Relaxed structures: MgNbOsGa

One point defect at a time was put into MgNbOsGa: Nb-on-Mg antisite; Mg-on-Ga antisite; Os vacancy. The perfect cell has 32 atoms. Its lattice was held, and the atoms relaxed.

MgNbOsGa (F-43m), relaxed in r2SCAN:
{"group": "F-43m", "cell": {"a": 6.272}, "sites": [["Ga", "4c", 0.25, 0.25, 0.25], ["Mg", "4a", 0, 0, 0], ["Nb", "4d", 0.25, 0.25, 0.75], ["Os", "4b", 0, 0, 0.5]]}

MgNbOsGa (F-43m), relaxed in PBEsol:
{"group": "F-43m", "cell": {"a": 6.247}, "sites": [["Ga", "4c", 0.25, 0.25, 0.25], ["Mg", "4a", 0, 0, 0], ["Nb", "4d", 0.25, 0.25, 0.75], ["Os", "4b", 0, 0, 0.5]]}

A neutral Nb-on-Mg antisite in MgNbOsGa (F-43m), 32-atom cell, spin-polarized, relaxed in r2SCAN:
{"group": "F-43m", "cell": {"a": 12.544}, "sites": [["Ga", "16e", 0.1249, 0.1249, 0.3751], ["Ga", "16e", 0.1258, 0.1258, 0.8742], ["Mg", "4b", 0, 0, 0.5], ["Mg", "24g", 0.0002, 0.25, 0.25], ["Nb", "4a", 0, 0, 0], ["Nb", "16e", 0.1246, 0.1246, 0.6246], ["Nb", "16e", 0.1246, 0.1246, 0.1246], ["Os", "4c", 0.25, 0.25, 0.25], ["Os", "4d", 0.25, 0.25, 0.75], ["Os", "24f", 0, 0, 0.2512]]}

A neutral Nb-on-Mg antisite in MgNbOsGa (F-43m), 32-atom cell, spin-polarized, relaxed in PBEsol (doubtful):
{"group": "F-43m", "cell": {"a": 12.494}, "sites": [["Ga", "16e", 0.1249, 0.1249, 0.3751], ["Ga", "16e", 0.1258, 0.1258, 0.8742], ["Mg", "4b", 0, 0, 0.5], ["Mg", "24g", 0.0003, 0.25, 0.25], ["Nb", "4a", 0, 0, 0], ["Nb", "16e", 0.1243, 0.1243, 0.1243], ["Nb", "16e", 0.1246, 0.1246, 0.6246], ["Os", "4c", 0.25, 0.25, 0.25], ["Os", "4d", 0.25, 0.25, 0.75], ["Os", "24f", 0, 0, 0.251]]}

A neutral Mg-on-Ga antisite in MgNbOsGa (F-43m), 32-atom cell, relaxed in r2SCAN:
{"group": "F-43m", "cell": {"a": 12.544}, "sites": [["Ga", "4b", 0, 0, 0.5], ["Ga", "24g", 0, 0.25, 0.75], ["Mg", "4a", 0, 0, 0], ["Mg", "16e", 0.1252, 0.1252, 0.6252], ["Mg", "16e", 0.1255, 0.1255, 0.1255], ["Nb", "4c", 0.25, 0.25, 0.25], ["Nb", "4d", 0.25, 0.25, 0.75], ["Nb", "24f", 0, 0, 0.2508], ["Os", "16e", 0.1251, 0.1251, 0.3749], ["Os", "16e", 0.126, 0.126, 0.874]]}

A neutral Mg-on-Ga antisite in MgNbOsGa (F-43m), 32-atom cell, relaxed in PBEsol:
{"group": "F-43m", "cell": {"a": 12.494}, "sites": [["Ga", "4b", 0, 0, 0.5], ["Ga", "24g", 0.0001, 0.25, 0.25], ["Mg", "4a", 0, 0, 0], ["Mg", "16e", 0.1253, 0.1253, 0.6253], ["Mg", "16e", 0.1254, 0.1254, 0.1254], ["Nb", "4c", 0.25, 0.25, 0.25], ["Nb", "4d", 0.25, 0.25, 0.75], ["Nb", "24f", 0, 0, 0.2509], ["Os", "16e", 0.1251, 0.1251, 0.3749], ["Os", "16e", 0.1261, 0.1261, 0.8739]]}

A neutral Os vacancy in MgNbOsGa (F-43m), 32-atom cell, relaxed in r2SCAN:
{"group": "F-43m", "cell": {"a": 12.544}, "sites": [["Ga", "16e", 0.1244, 0.1244, 0.3756], ["Ga", "16e", 0.1294, 0.1294, 0.8706], ["Mg", "4a", 0, 0, 0], ["Mg", "4b", 0, 0, 0.5], ["Mg", "24g", 0.0057, 0.25, 0.25], ["Nb", "16e", 0.1236, 0.1236, 0.1236], ["Nb", "16e", 0.1297, 0.1297, 0.6297], ["Os", "4c", 0.25, 0.25, 0.25], ["Os", "24f", 0, 0, 0.2502]]}

A neutral Os vacancy in MgNbOsGa (F-43m), 32-atom cell, relaxed in PBEsol:
{"group": "F-43m", "cell": {"a": 12.494}, "sites": [["Ga", "16e", 0.1245, 0.1245, 0.3755], ["Ga", "16e", 0.1295, 0.1295, 0.8705], ["Mg", "4a", 0, 0, 0], ["Mg", "4b", 0, 0, 0.5], ["Mg", "24g", 0.0055, 0.25, 0.25], ["Nb", "16e", 0.1236, 0.1236, 0.1236], ["Nb", "16e", 0.1294, 0.1294, 0.6294], ["Os", "4c", 0.25, 0.25, 0.25], ["Os", "24f", 0, 0, 0.2502]]}
